Relaxed structures: KAuO2

Biaxial strain was applied to KAuO2 in the (001) plane. Positive strain is tensile. The atoms and the rest of the lattice relaxed, so that the only stress is the imposed one.

KAuO2 (Cmcm), relaxed in optPBE-vdW (VASP):
{"group": "Cmcm", "cell": {"a": 4.197, "b": 12.177, "c": 6.104}, "sites": [["Au", "4c", 0, 0.4969, 0.75], ["K", "4c", 0, 0.208, 0.75], ["O", "8f", 0, 0.3888, 0.0058]]}

KAuO2 (Cmcm), relaxed in optB88-vdW (CP2K):
{"group": "Cmcm", "cell": {"a": 4.151, "b": 12.092, "c": 6.095}, "sites": [["Au", "4c", 0, 0.4967, 0.75], ["K", "4c", 0, 0.2075, 0.75], ["O", "8f", 0, 0.388, 0.0062]]}

KAuO2 (Cmcm), -1.5% biaxial strain in the (001) plane, relaxed in r2SCAN (our DFT code):
{"group": "Cmcm", "cell": {"a": 4.168, "b": 11.812, "c": 6.035}, "sites": [["Au", "4c", 0, 0.4969, 0.75], ["K", "4c", 0, 0.2075, 0.75], ["O", "8f", 0, 0.3881, 0.0059]]}

KAuO2 (Cmcm), -1.5% biaxial strain in the (001) plane, relaxed in PBEsol (our DFT code):
{"group": "Cmcm", "cell": {"a": 4.267, "b": 11.654, "c": 6.021}, "sites": [["Au", "4c", 0, 0.4969, 0.25], ["K", "4c", 0, 0.2052, 0.25], ["O", "8f", 0, 0.387, 0.5059]]}

KAuO2 (Cmcm), -1.5% biaxial strain in the (001) plane, relaxed in optPBE-vdW (VASP):
{"group": "Cmcm", "cell": {"a": 4.134, "b": 11.994, "c": 6.132}, "sites": [["Au", "4c", 0, 0.4966, 0.25], ["K", "4c", 0, 0.2089, 0.25], ["O", "8f", 0, 0.388, 0.5063]]}

KAuO2 (Cmcm), -1.5% biaxial strain in the (001) plane, relaxed in optB88-vdW (CP2K):
{"group": "Cmcm", "cell": {"a": 4.091, "b": 11.907, "c": 6.123}, "sites": [["Au", "4c", 0, 0.4964, 0.75], ["K", "4c", 0, 0.2085, 0.75], ["O", "8f", 0, 0.3871, 0.0067]]}

KAuO2 (Cmcm), -0.75% biaxial strain in the (001) plane, relaxed in r2SCAN (our DFT code):
{"group": "Cmcm", "cell": {"a": 4.2, "b": 11.902, "c": 6.022}, "sites": [["Au", "4c", 0, 0.4971, 0.75], ["K", "4c", 0, 0.2071, 0.75], ["O", "8f", 0, 0.3885, 0.0056]]}

KAuO2 (Cmcm), -0.75% biaxial strain in the (001) plane, relaxed in PBEsol (our DFT code):
{"group": "Cmcm", "cell": {"a": 4.3, "b": 11.743, "c": 6.008}, "sites": [["Au", "4c", 0, 0.4971, 0.25], ["K", "4c", 0, 0.2049, 0.25], ["O", "8f", 0, 0.3875, 0.5056]]}

KAuO2 (Cmcm), -0.75% biaxial strain in the (001) plane, relaxed in optPBE-vdW (VASP):
{"group": "Cmcm", "cell": {"a": 4.165, "b": 12.085, "c": 6.118}, "sites": [["Au", "4c", 0, 0.4967, 0.25], ["K", "4c", 0, 0.2084, 0.25], ["O", "8f", 0, 0.3884, 0.5061]]}

KAuO2 (Cmcm), -0.75% biaxial strain in the (001) plane, relaxed in optB88-vdW (CP2K):
{"group": "Cmcm", "cell": {"a": 4.122, "b": 11.998, "c": 6.109}, "sites": [["Au", "4c", 0, 0.4965, 0.75], ["K", "4c", 0, 0.2079, 0.75], ["O", "8f", 0, 0.3875, 0.0065]]}

KAuO2 (Cmcm), +0.75% biaxial strain in the (001) plane, relaxed in r2SCAN (our DFT code):
{"group": "Cmcm", "cell": {"a": 4.263, "b": 12.082, "c": 5.997}, "sites": [["Au", "4c", 0, 0.4974, 0.25], ["K", "4c", 0, 0.2063, 0.25], ["O", "8f", 0, 0.3894, 0.5052]]}

KAuO2 (Cmcm), +0.75% biaxial strain in the (001) plane, relaxed in PBEsol (our DFT code):
{"group": "Cmcm", "cell": {"a": 4.365, "b": 11.92, "c": 5.985}, "sites": [["Au", "4c", 0, 0.4974, 0.25], ["K", "4c", 0, 0.2043, 0.25], ["O", "8f", 0, 0.3884, 0.5051]]}

KAuO2 (Cmcm), +0.75% biaxial strain in the (001) plane, relaxed in optPBE-vdW (VASP):
{"group": "Cmcm", "cell": {"a": 4.228, "b": 12.268, "c": 6.091}, "sites": [["Au", "4c", 0, 0.497, 0.25], ["K", "4c", 0, 0.2075, 0.25], ["O", "8f", 0, 0.3892, 0.5056]]}

KAuO2 (Cmcm), +0.75% biaxial strain in the (001) plane, relaxed in optB88-vdW (CP2K):
{"group": "Cmcm", "cell": {"a": 4.184, "b": 12.179, "c": 6.082}, "sites": [["Au", "4c", 0, 0.4968, 0.25], ["K", "4c", 0, 0.2069, 0.25], ["O", "8f", 0, 0.3884, 0.506]]}

KAuO2 (Cmcm), +1.5% biaxial strain in the (001) plane, relaxed in r2SCAN (our DFT code):
{"group": "Cmcm", "cell": {"a": 4.295, "b": 12.172, "c": 5.986}, "sites": [["Au", "4c", 0, 0.4975, 0.25], ["K", "4c", 0, 0.2059, 0.25], ["O", "8f", 0, 0.3899, 0.505]]}

KAuO2 (Cmcm), +1.5% biaxial strain in the (001) plane, relaxed in PBEsol (our DFT code):
{"group": "Cmcm", "cell": {"a": 4.397, "b": 12.009, "c": 5.974}, "sites": [["Au", "4c", 0, 0.4975, 0.75], ["K", "4c", 0, 0.2039, 0.75], ["O", "8f", 0, 0.3889, 0.0049]]}

KAuO2 (Cmcm), +1.5% biaxial strain in the (001) plane, relaxed in optPBE-vdW (VASP):
{"group": "Cmcm", "cell": {"a": 4.26, "b": 12.359, "c": 6.079}, "sites": [["Au", "4c", 0, 0.4972, 0.25], ["K", "4c", 0, 0.2069, 0.25], ["O", "8f", 0, 0.3897, 0.5054]]}

KAuO2 (Cmcm), +1.5% biaxial strain in the (001) plane, relaxed in optB88-vdW (CP2K):
{"group": "Cmcm", "cell": {"a": 4.216, "b": 12.27, "c": 6.07}, "sites": [["Au", "4c", 0, 0.497, 0.25], ["K", "4c", 0, 0.2064, 0.25], ["O", "8f", 0, 0.3888, 0.5059]]}

KAuO2 (Cmcm), +1.5% biaxial strain in the (001) plane, other dimensions held, relaxed in r2SCAN (our DFT code):
{"group": "Cmcm", "cell": {"a": 4.295, "b": 12.172, "c": 6.009}, "sites": [["Au", "4c", 0, 0.4975, 0.25], ["K", "4c", 0, 0.206, 0.25], ["O", "8f", 0, 0.3902, 0.505]]}

KAuO2 (Cmcm), +1.5% biaxial strain in the (001) plane, other dimensions held, relaxed in PBEsol (our DFT code):
{"group": "Cmcm", "cell": {"a": 4.397, "b": 12.009, "c": 5.996}, "sites": [["Au", "4c", 0, 0.4975, 0.75], ["K", "4c", 0, 0.2041, 0.75], ["O", "8f", 0, 0.3892, 0.0049]]}

KAuO2 (Cmcm), +1.5% biaxial strain in the (001) plane, other dimensions held, relaxed in optPBE-vdW (VASP):
{"group": "Cmcm", "cell": {"a": 4.26, "b": 12.359, "c": 6.104}, "sites": [["Au", "4c", 0, 0.4972, 0.25], ["K", "4c", 0, 0.2071, 0.25], ["O", "8f", 0, 0.39, 0.5054]]}

KAuO2 (Cmcm), +1.5% biaxial strain in the (001) plane, other dimensions held, relaxed in optB88-vdW (CP2K):
{"group": "Cmcm", "cell": {"a": 4.216, "b": 12.27, "c": 6.095}, "sites": [["Au", "4c", 0, 0.4969, 0.25], ["K", "4c", 0, 0.2065, 0.25], ["O", "8f", 0, 0.3892, 0.5059]]}
